Relaxed structures: WGe2

In WGe2, every W atom was replaced by Ti or V. Each began in the structure of WGe2, and the atoms and the lattice relaxed within its symmetry.

WGe2 (I4/mmm), relaxed in SCAN+rVV10 (VASP):
{"group": "I4/mmm", "cell": {"a": 3.296, "c": 8.114}, "sites": [["Ge", "4e", 0, 0, 0.3381], ["W", "2a", 0, 0, 0]]}

TiGe2 (I4/mmm), unstable to distortion according to a learned potential, relaxed in r2SCAN (our DFT code):
{"group": "I4/mmm", "cell": {"a": 3.356, "c": 8.552}, "sites": [["Ge", "4e", 0, 0, 0.3369], ["Ti", "2a", 0, 0, 0]]}

TiGe2 (I4/mmm), unstable to distortion according to a learned potential, relaxed in PBEsol (VASP):
{"group": "I4/mmm", "cell": {"a": 3.324, "c": 8.546}, "sites": [["Ge", "4e", 0, 0, 0.3368], ["Ti", "2a", 0, 0, 0]]}

TiGe2 (I4/mmm), unstable to distortion according to a learned potential, relaxed in WC (GPAW):
{"group": "I4/mmm", "cell": {"a": 3.331, "c": 8.563}, "sites": [["Ge", "4e", 0, 0, 0.337], ["Ti", "2a", 0, 0, 0]]}

TiGe2 (I4/mmm), unstable to distortion according to a learned potential, relaxed in SCAN+rVV10 (VASP):
{"group": "I4/mmm", "cell": {"a": 3.322, "c": 8.526}, "sites": [["Ge", "4e", 0, 0, 0.336], ["Ti", "2a", 0, 0, 0]]}

VGe2 (I4/mmm), relaxed in r2SCAN (our DFT code):
{"group": "I4/mmm", "cell": {"a": 3.259, "c": 8.18}, "sites": [["Ge", "4e", 0, 0, 0.3392], ["V", "2a", 0, 0, 0]]}

VGe2 (I4/mmm), relaxed in WC (GPAW):
{"group": "I4/mmm", "cell": {"a": 3.249, "c": 8.2}, "sites": [["Ge", "4e", 0, 0, 0.3393], ["V", "2a", 0, 0, 0]]}

VGe2 (I4/mmm), relaxed in SCAN+rVV10 (VASP):
{"group": "I4/mmm", "cell": {"a": 3.23, "c": 8.139}, "sites": [["Ge", "4e", 0, 0, 0.34], ["V", "2a", 0, 0, 0]]}

TiGe2 (I4/mmm), held on the lattice of WGe2, relaxed in r2SCAN (our DFT code):
{"group": "I4/mmm", "cell": {"a": 3.323, "c": 8.181}, "sites": [["Ge", "4e", 0, 0, 0.3364], ["Ti", "2a", 0, 0, 0]]}

TiGe2 (I4/mmm), held on the lattice of WGe2, relaxed in PBEsol (VASP):
{"group": "I4/mmm", "cell": {"a": 3.306, "c": 8.193}, "sites": [["Ge", "4e", 0, 0, 0.3364], ["Ti", "2a", 0, 0, 0]]}

TiGe2 (I4/mmm), held on the lattice of WGe2, relaxed in WC (GPAW):
{"group": "I4/mmm", "cell": {"a": 3.313, "c": 8.217}, "sites": [["Ge", "4e", 0, 0, 0.3365], ["Ti", "2a", 0, 0, 0]]}

TiGe2 (I4/mmm), held on the lattice of WGe2, relaxed in SCAN+rVV10 (VASP):
{"group": "I4/mmm", "cell": {"a": 3.296, "c": 8.114}, "sites": [["Ge", "4e", 0, 0, 0.3364], ["Ti", "2a", 0, 0, 0]]}
